Relaxed structures: Bi3SbSe6

In a sheet of Bi3SbSe6, every Bi atom was replaced by Sc, Ga or In. Each began in the structure of Bi3SbSe6, and the atoms and the in-plane lattice relaxed within its symmetry.

A sheet of Sc3SbSe6, relaxed in LDA (GPAW):
10
Lattice="0 -6.6573 0 3.8078 0 0 0 0 19.426" pbc="T T F"
Se 1.904 -0.905 6.418
Se 0 -4.586 6.595
Sb 0 -2.225 7.733
Sc 1.904 -5.494 8.18
Se 0 -6.644 9.755
Se 1.904 -3.365 9.783
Sc 0 -4.45 11.482
Sc 1.904 -1.126 11.483
Se 1.904 -5.585 12.789
Se 0 -2.235 12.786

A sheet of Ga3SbSe6, relaxed in LDA (GPAW):
10
Lattice="0 -6.6652 0 3.8234 0 0 0 0 19.2029" pbc="T T F"
Se 1.912 -6.659 6.264
Se 0 -3.663 6.413
Ga 1.912 -4.611 7.728
Sb 0 -1.251 7.73
Se 0 -5.569 9.338
Se 1.912 -2.548 9.426
Ga 0 -5.84 11.664
Ga 1.912 -2.562 11.75
Se 1.912 -0.297 12.729
Se 0 -3.66 12.851

A sheet of In3SbSe6, relaxed in LDA (GPAW):
10
Lattice="0 -6.7565 0 3.926 0 0 0 0 19.5242" pbc="T T F"
Se 1.963 -1.119 6.405
Se 0 -4.464 6.556
In 1.963 -5.675 7.931
Sb 0 -2.216 7.947
Se 0 -6.539 9.694
Se 1.963 -3.286 9.848
In 0 -4.538 11.568
In 1.963 -1.261 11.671
Se 1.963 -5.724 12.866
Se 0 -2.338 13.009

A sheet of In3SbSe6, held on the lattice of Bi3SbSe6, relaxed in LDA (GPAW):
10
Lattice="0 -7.0125 0 4.0421 0 0 0 0 20.0068" pbc="T T F"
Se 2.021 -1.17 6.722
Se 0 -4.582 6.9
In 2.021 -5.921 8.159
Sb 0 -2.282 8.241
Se 0 -6.727 9.888
Se 2.021 -3.34 10.106
In 0 -4.727 11.739
In 2.021 -1.36 11.949
Se 2.021 -5.973 12.976
Se 0 -2.485 13.199
